Relaxed structures: HfMo2CrN4

The Cr and Hf atoms of HfMo2CrN4 were arranged in different patterns on the sites that they share. All patterns used one cell of 16 atoms with 4 of these sites, and the atoms and the lattice relaxed.

HfMo2CrN4 (P3m1), spin-polarized, relaxed in PBEsol (VASP):
{"group": "P3m1", "cell": {"a": 2.865, "c": 11.059}, "sites": [["Cr", "1a", 0, 0, 0.505], ["Hf", "1a", 0, 0, 0.2586], ["Mo", "1a", 0, 0, 0.7416], ["Mo", "1a", 0, 0, 0.9957], ["N", "1b", "1/3", "2/3", 0.3953], ["N", "1b", "1/3", "2/3", 0.8675], ["N", "1c", "2/3", "1/3", 0.1221], ["N", "1c", "2/3", "1/3", 0.6143]]}
